Ba2HfTe4 (I4/mmm)

Ba2HfTe4 was modelled from Ba2HfS4 (I4/mmm) by replacing S by Te.

How was it computed?
PBE: plane-wave DFT (ABINIT), gave the structure
PET-OMat-S: machine-learned potential, relaxed for itself
r2SCAN: meta-GGA DFT (GPAW), at the PBE geometry

Computing times, on virtual CPUs of a shared server
Method | k-points | One run
PBE (ABINIT) | 7×7×7 | 11 min on 16 CPUs
r2SCAN (GPAW) | 7×7×7 | not given
PET-OMat-S | n/a | under 1 s on 1 CPU
One run is the wall time to compute the 7-atom cell from scratch, at fixed geometry with those k-points, plus any analysis of its bands, orbitals and charges, which differs between methods.

A machine-learned potential finds that this structure, once disturbed, distorts and gains at least 18 meV per atom. The density of states is a broadened average over interpolated bands, and can be 20% or more from the value at the Fermi level itself. The orbitals' densities at the program's own Fermi level add up to more than the PBE density of states. Two such values in three are over 10% too low, and some by half. Spin-orbit coupling is left out of the properties listed below, though the crystal holds Te.

What does the calculation predict?
Band gap (eV): PBE gives 0.00, r2SCAN gives 0.18
Formation energy (eV/atom): PBE gives −1.292, PET-OMat-S gives −1.283
Volume per atom (Å³): PBE gives 38.91, PET-OMat-S gives 38.94
Bulk modulus (GPa): PET-OMat-S gives 36
Density of states at E_F (states/eV per atom): PBE gives 0.07
Shear modulus (GPa): PET-OMat-S gives 15

It has no band gap in PBE, and the states at the Fermi level are mainly Te p.

What is known of its stability?
At 0 K, PET-OMat-S finds it unstable, with imaginary vibration at the zone centre (down to 29i cm⁻¹).

Where are the atoms?
The crystal is tetragonal (I4/mmm). Its primitive cell in extended XYZ format, in Å:
7
Lattice="0 -5.5769 0 -5.5769 0 0 2.7884 -2.7884 -8.757" pbc="T T T"
Te 0 -2.788 0
Te -2.788 0 0
Te 0 -5.577 -2.918
Te -2.788 -2.788 -5.839
Ba -2.788 -2.788 -2.442
Ba 0 -5.577 -6.315
Hf 0 0 0